Relaxed structures: Sn4S3Se5

Biaxial strain was applied to Sn4S3Se5 in the (010) plane. Positive strain is tensile. Indices refer to the conventional cell of the ordered crystal (Cm). On the hexagonal axes of the simpler crystal in which S and Se aren't told apart, (010) is of the type {11-20}. The atoms and the rest of the lattice relaxed, so that the only stress is the imposed one.

Sn4S3Se5 (Cm), relaxed in rev-vdW-DF2 (VASP):
{"group": "Cm", "cell": {"a": 24.94, "b": 3.802, "c": 6.574, "beta": 105.2}, "sites": [["S", "2a", 0.1861, 0, 0.5186], ["S", "2a", 0.1866, 0.5, 0.0216], ["S", "2a", 0.4392, 0, 0.7711], ["Se", "2a", 0.0667, 0.5, 0.2325], ["Se", "2a", 0.0672, 0, 0.7339], ["Se", "2a", 0.3137, 0, 0.9785], ["Se", "2a", 0.3141, 0.5, 0.4828], ["Se", "2a", 0.4325, 0.5, 0.2667], ["Sn", "2a", 0.0002, 0.5, 0.502], ["Sn", "2a", 0.2464, 0.5, 0.7467], ["Sn", "2a", 0.2476, 0, 0.2481], ["Sn", "2a", 0.4997, 0.5, 0.9975]]}

Sn4S3Se5 (started in Cm), relaxed in LDA (SIESTA):
12
Lattice="0.0032 0.0002 3.7838 0.0147 -6.5434 -0.0005 11.3217 3.2535 -1.8865" pbc="T T T"
Se 1.609 -4.346 -0.003
S 7.201 -4.35 0.003
Se 4.142 -2.164 0.004
Se 9.735 -2.21 0.006
Sn 0.005 -0.016 0
Sn 5.776 -0.009 0.004
Sn 11.305 -0.002 0.003
Sn 5.726 -3.279 1.895
S 1.454 -1.105 1.89
S 7.219 -1.116 1.894
Se 4.153 1.052 1.897
Se 9.703 1.078 1.896

Sn4S3Se5 (Cm), -1.5% biaxial strain in the (010) plane, relaxed in rev-vdW-DF2 (VASP):
12
Lattice="0.0024 0.0001 3.8289 0.0068 -6.4766 -0.0002 11.8436 3.2347 -1.912" pbc="T T T"
Se 1.63 -4.306 -0.001
S 7.455 -4.306 0
Se 10.245 -2.171 0.004
Se 4.38 -2.148 0.001
Sn 0.008 -0.011 0.001
Sn 6.013 0 0.001
Sn 11.843 0.01 0.003
Sn 5.982 -3.236 1.915
S 1.468 -1.084 1.914
S 7.467 -1.09 1.914
Se 4.39 1.057 1.916
Se 10.231 1.072 1.918

Sn4S3Se5 (Cm), -3% biaxial strain in the (010) plane, relaxed in rev-vdW-DF2 (VASP):
12
Lattice="0.0026 0.0001 3.862 0.0067 -6.378 -0.0003 11.6631 3.1854 -1.9277" pbc="T T T"
Se 1.631 -4.233 -0.001
S 7.364 -4.233 0
Se 4.288 -2.114 0.002
Se 10.064 -2.146 0.005
Sn 0.008 -0.009 0.001
Sn 5.929 0.002 0.001
Sn 11.662 0.011 0.004
Sn 5.885 -3.185 1.932
S 1.468 -1.062 1.931
S 7.378 -1.074 1.931
Se 4.301 1.029 1.933
Se 10.051 1.05 1.936

Sn4S3Se5 (Cm), -4.5% biaxial strain in the (010) plane, relaxed in rev-vdW-DF2 (VASP):
12
Lattice="0.003 0.0002 3.9034 0.0066 -6.2794 -0.0003 11.4826 3.1361 -1.9474" pbc="T T T"
Se 1.632 -4.16 -0.001
S 7.268 -4.154 0.001
Se 4.195 -2.077 0.003
Se 9.888 -2.123 0.005
Sn 0.009 -0.009 0
Sn 5.847 0.005 0.001
Sn 11.483 0.009 0.005
Sn 5.784 -3.133 1.953
S 7.288 -1.058 1.952
S 1.468 -1.04 1.951
Se 4.213 0.998 1.954
Se 9.873 1.024 1.957

Sn4S3Se5 (Cm), -4.5% biaxial strain in the (010) plane, other dimensions held, relaxed in rev-vdW-DF2 (VASP):
12
Lattice="0.0018 0 3.8029 0.0066 -6.2794 -0.0001 11.4831 3.1362 -1.9006" pbc="T T T"
Se 1.641 -4.163 -0.002
S 7.279 -4.157 0
Se 4.183 -2.074 0.002
Se 9.877 -2.12 0.002
Sn 0.014 -0.009 0
Sn 5.847 0.002 0.001
Sn 11.478 0.008 0
Sn 5.783 -3.136 1.903
S 7.301 -1.06 1.901
S 1.482 -1.046 1.9
Se 4.2 1.002 1.903
Se 9.859 1.034 1.903
